Hf2NbS3Te3 (P3m1)

The starting structure is that of HfS2 (P-3m1), with 1/3 of the Hf replaced by Nb and 1/2 of the S replaced by Te in one ordered arrangement.

Method
r2SCAN+D3(BJ): meta-GGA DFT (VASP), gave the structure
HSE06+D3(BJ): hybrid DFT (VASP), at the r2SCAN+D3(BJ) geometry
rev-vdW-DF2: plane-wave DFT (VASP), relaxed for itself
HSE12: hybrid DFT (VASP), at the r2SCAN+D3(BJ) geometry

Computing times, on virtual CPUs of a shared Intel Xeon server
Method | k-points | One run
r2SCAN+D3(BJ) (VASP) | 10×10×2 | not given
r2SCAN+D3(BJ) (GPAW) | 10×10×2 | 2.2 min on 6 CPUs
rev-vdW-DF2 (VASP) | 10×10×2 | not given
r2SCAN (GPAW) | 10×10×2 | 2.2 min on 6 CPUs
HSE06+D3(BJ) (VASP) | 10×10×2 | not given
HSE12 (VASP) | 10×10×2 | not given
PBEsol+DMFT (w2dynamics) | 10×10×2 | not given
One run is the wall time to compute the 9-atom cell from scratch, at fixed geometry with those k-points, plus any analysis of its bands, orbitals and charges, which differs between methods. HSE06+D3(BJ) (VASP) takes its exact exchange from every second k-point along each axis. HSE12 (VASP) takes its exact exchange from every second k-point along each axis. DMFT's k-points and times are for primitive cells, which can have fewer atoms, and one run covers its bands and all the iterations of its loop.

The formation energy's elemental references include the S8 molecule. HSE06+D3(BJ) tends to make a metal's bands too wide and its moments too large, so a GGA is often nearer to measurement. HSE12 tends to make a metal's bands too wide and its moments too large, so a GGA is often nearer to measurement. HSE12 is a refit of the screened hybrid HSE06, with more exact exchange. The density of states is a broadened average over interpolated bands, and can be 20% or more from the value at the Fermi level itself. The k-mesh alone can make changes of about 3% in the density of states, so its trend here is hardly resolved.

Structure
The crystal is trigonal (P3m1). Its primitive cell in POSCAR format:
Hf2NbS3Te3
1.0
-1.8402 3.1874 0
-1.8402 -3.1874 0
0 0 19.1385
S Nb Te Hf
3 1 3 2
Direct
0.3333 0.6667 0.0761
0.3333 0.6667 0.4106
0.6667 0.3333 0.9286
0 0 0.3412
0.6667 0.3333 0.2435
0.6667 0.3333 0.5683
0.3333 0.6667 0.7636
0 0 0.0023
0 0 0.6659

Properties
Method | Formation energy (eV/atom) | Volume per atom (Å³) | Density of states at E_F (states/eV per atom)
r2SCAN+D3(BJ) | −1.193 | 24.95 | 0.47
HSE06+D3(BJ) | n/a | n/a | 0.36
rev-vdW-DF2 | −1.071 | 24.47 | 0.53
HSE12 | n/a | n/a | 0.31

It has no band gap in r2SCAN+D3(BJ), and the states at the Fermi level are mainly Nb d and Hf d. It has none in HSE06+D3(BJ) or HSE12 either. Dynamical mean-field theory (PBEsol+DMFT in w2dynamics; U = 3 eV and J = 0.48 eV on Nb d; a static U of 3 eV on S p and 2 eV on Te p) describes the paramagnet at 600 K. Such results depend on U and J, and some true Mott insulators stay metals. The paramagnet is a Fermi liquid. It has a mass enhancement of 1.2 and no large unscreened d moment.